Hexagonal LaYPd4Al2 from first principles

The starting structure is a calculated one from the Open Quantum Materials Database.

Our DFT code relaxed the cell in r2SCAN, with our DFT code's soft PAW datasets, plane waves to 500 eV, Gaussian smearing of 0.1 eV. A copy was also relaxed with PBEsol (our DFT code).

Computing times, on virtual CPUs of a shared AMD EPYC server
Method | k-points | One run
r2SCAN (our DFT code) | 11×11×4 | 72 s on 1 CPU
PBEsol (our DFT code) | 11×11×4 | 48 s on 1 CPU
rSCAN (GPAW) | 11×11×4 | not given
MGGAC (VASP) | 11×11×4 | not given
HISS (our DFT code) | 9×9×3 | 68 s on 6 CPUs
HSE06 (our DFT code) | 9×9×3 | 64 s on 6 CPUs
One run is the wall time to compute the 8-atom cell from scratch, at fixed geometry with those k-points, plus any analysis of its bands, orbitals and charges, which differs between methods.

The resistivity is only the part that phonons cause in a perfect, ordered crystal, by the Boltzmann equation with harmonic phonons and no thermal expansion. In tests, half of 74 compounds measured 1.1 to 2 times r2SCAN's value, or 1.2 to 2.1 times PBEsol's, in part from their defects. A quarter measured more, carbides often several times as much, and a few about a third less than was computed. The mean over directions is the inverse of the mean conductivity, and is near a polycrystal's value.

The crystal is hexagonal (P-6m2). Its primitive cell in POSCAR format:
LaYPd4Al2
1.0
4.3841 0 0
-2.192 3.7967 0
0 0 9.4825
Al Y Pd La
2 1 4 1
Direct
0.6667 0.3333 0.2636
0.6667 0.3333 0.7364
0.3333 0.6667 0.5
0 0 0.3322
0 0 0.6678
0.3333 0.6667 0.1906
0.3333 0.6667 0.8094
0 0 0

Formation energy (eV/atom): r2SCAN gives −0.939, PBEsol gives −0.897
Volume per atom (Å³): r2SCAN gives 19.73, PBEsol gives 19.16
Resistivity from phonons at 300 K (mean over directions), in μΩ cm: r2SCAN gives 17.8, PBEsol gives 17.0
Bulk modulus (GPa): PBEsol gives 104

It has no band gap in r2SCAN. It has none in HISS or HSE06 either.

At 0 K, r2SCAN finds no imaginary vibration in a supercell of 256 atoms.